Triclinic Cd6S2Te3Se from first principles

This crystal was derived from Hg3SSe2 (Cc) by replacing 75% of the Se by Te in an ordered pattern, then replacing Hg by Cd.

r2SCAN: meta-GGA DFT (our DFT code), gave the structure
HSE06: hybrid DFT (VASP), relaxed for itself
PBEsol: plane-wave DFT (our DFT code), relaxed for itself

Computing times, on virtual CPUs of a shared AMD EPYC server
Method | k-points | One run
r2SCAN (our DFT code) | 4×4×4 | 2.2 min on 2 CPUs
r2SCAN (VASP) | 4×4×4 | not given
PBEsol (our DFT code) | 4×4×4 | 4.2 min on 1 CPU
SCAN (VASP) | 4×4×4 | not given
HISS (our DFT code) | 2×2×2 | 2.2 min on 1 CPU
HSE06 (VASP) | 2×2×2 | not given
One run is the wall time to compute the 12-atom cell from scratch, at fixed geometry with those k-points, plus any analysis of its bands, orbitals and charges, which differs between methods. Semilocal runs correct the energies, forces and stresses of HISS (our DFT code) and HSE06 (VASP) for a coarse k-mesh, and a single run's time leaves them out.

Spin-orbit coupling is left out of the properties listed below, though the crystal holds Te. The formation energy's elemental references include the S8 molecule. The HSE06 k-mesh is coarse, which can put its gap about 0.1 eV off.

The crystal is triclinic (P1). Its primitive cell in POSCAR format:
Cd6S2Te3Se
1.0
3.8313 -6.6359 0.0052
3.8311 6.6357 0.0033
-2.549 -0.001 7.2102
S Te Se Cd
2 3 1 6
Direct
0.1973 0.042 0.8672
0.0368 0.1991 0.365
0.5356 0.7041 0.8686
0.7081 0.533 0.3665
0.3638 0.8742 0.3665
0.8748 0.3639 0.8678
0.9353 0.0923 0.0068
0.0796 0.9403 0.5112
0.7717 0.2417 0.4988
0.2214 0.7528 0.9759
0.5673 0.3816 0.9755
0.3865 0.5532 0.4793

At 0 K, r2SCAN finds no imaginary vibration at the zone centre.

Property | r2SCAN | HSE06 | PBEsol
Band gap (eV) | 1.04 | 1.45 | 0.53
Formation energy (eV/atom) | −0.667 | −0.647 | −0.483
Volume per atom (Å³) | 30.56 | 30.71 | 29.68
Bulk modulus (GPa) | n/a | n/a | 49
Harmonic-mean electron mass (m_e) | 0.105 | 0.118 | 0.063

In r2SCAN the gap is direct; the valence edge is mainly Te p. The hybrid HISS in our DFT code disagrees on the band gap, giving 1.83 eV.